Crystal record: GdFePt (Imma)

The starting structure is that of GdRh2 (Fd-3m), with Rh replaced by equal parts of Fe and Pt in one ordered arrangement.

PBE: plane-wave DFT (VASP), gave the structure
PET-OMat-S: machine-learned potential, relaxed for itself

Computing times, on virtual CPUs of a shared server
Method | k-points | One run
PBE (VASP) | 10×10×10 | 19 min on 16 CPUs
PET-OMat-S | n/a | under 1 s on 1 CPU
One run is the wall time to compute the 6-atom cell from scratch, at fixed geometry with those k-points, plus any analysis of its bands, orbitals and charges, which differs between methods.

The density of states is a broadened average over interpolated bands, and can be 20% or more from the value at the Fermi level itself. PBE: Without U the 4f levels lie too near the Fermi level. Bulk GdFePt was computed with parallel spins. At its relaxed geometry under PBE, one antiparallel start ends about 80 meV per magnetic atom higher, and no other order was tried.

The crystal is orthorhombic (Imma). Its primitive cell in fractional coordinates:
a, b, c = 5.35, 5.35, 5.35 Å; α, β, γ = 123.22°, 117.25°, 89.67°
Fe 0 0.5 0
Fe 0 0 0.5
Gd 0.6297 0.8797 0.75
Gd 0.3703 0.1203 0.25
Pt 0 0.5 0.5
Pt 0.5 0.5 0

Property | PBE | PET-OMat-S
Formation energy (eV/atom) | −0.620 | −0.629
Spin moment per atom (μB) | 3.06 | n/a
Volume per atom (Å³) | 17.92 | 17.82
Bulk modulus (GPa) | n/a | 127
Density of states at E_F (states/eV per atom) | 0.85 | n/a

It has no band gap in PBE.

At 0 K, PET-OMat-S finds no imaginary vibration in a supercell of 48 atoms.